Computed properties of In3AlAsSb3 (Pmm2)

The starting structure is that of InSb (F-43m), with 1/4 of the Sb replaced by As and 1/4 of the In replaced by Al in one ordered arrangement.

PBE: plane-wave DFT (VASP), gave the structure
PET-OMAD-S: machine-learned potential, relaxed for itself

Computing times, on virtual CPUs of a shared server
Method | k-points | One run
PBE (VASP) | 8×8×3 | 6 min on 2 CPUs
PET-OMAD-S | n/a | under 1 s on 1 CPU
One run is the wall time to compute the 8-atom cell from scratch, at fixed geometry with those k-points, plus any analysis of its bands, orbitals and charges, which differs between methods.

The crystal is orthorhombic (Pmm2). Its primitive cell in fractional coordinates:
a, b, c = 4.537, 4.538, 12.857 Å; α, β, γ = 90°, 90°, 90°
Al 0 0 0.4958
As 0 0.5 0.1288
In 0 0 0.0124
In 0.5 0.5 0.7467
In 0.5 0.5 0.2452
Sb 0 0.5 0.6125
Sb 0.5 0 0.3793
Sb 0.5 0 0.8793

Al has 4 Sb at 2.72 Å.

Formation energy (eV/atom): PBE gives −0.149, PET-OMAD-S gives −0.105
Volume per atom (Å³): PBE gives 33.09, PET-OMAD-S gives 31.53
Bulk modulus (GPa): PET-OMAD-S gives 45

It has no band gap in PBE.

At 0 K, PET-OMAD-S finds no imaginary vibration in a supercell of 32 atoms.